Relaxed structures: MoSe2

Sheets with different numbers of (0001) layers were taken from layered MoSe2, stacked as in the bulk. Each sheet stands free in vacuum, and its atoms and in-plane lattice relaxed.

A sheet of MoSe2 (R3m), 1 layer, relaxed in rVV10:
3
Lattice="3.3521 0 0 -1.676 2.903 0 0 0 16.3696" pbc="T T F"
Se 1.676 0.968 6.497
Mo 0 1.935 8.184
Se 1.676 0.968 9.872

A sheet of MoSe2 (R3m), 2 layers, relaxed in rVV10:
6
Lattice="3.3558 0 0 -1.6779 2.9062 0 0 0 22.9019" pbc="T T F"
Se 1.678 0.969 6.487
Mo 0 1.937 8.173
Se 1.678 0.969 9.86
Se 0 1.937 13.042
Mo 0 0 14.728
Se 0 1.937 16.415

A sheet of MoSe2 (R3m), 4 layers, relaxed in rVV10:
12
Lattice="3.3563 0 0 -1.6782 2.9067 0 0 0 35.9664" pbc="T T F"
Se 1.678 0.969 6.447
Mo 0 1.938 8.133
Se 1.678 0.969 9.82
Se 0 1.938 13.012
Mo 0 0 14.698
Se 0 1.938 16.386
Se 0 0 19.58
Mo 1.678 0.969 21.266
Se 0 0 22.954
Se 1.678 0.969 26.147
Mo 0 1.938 27.833
Se 1.678 0.969 29.52
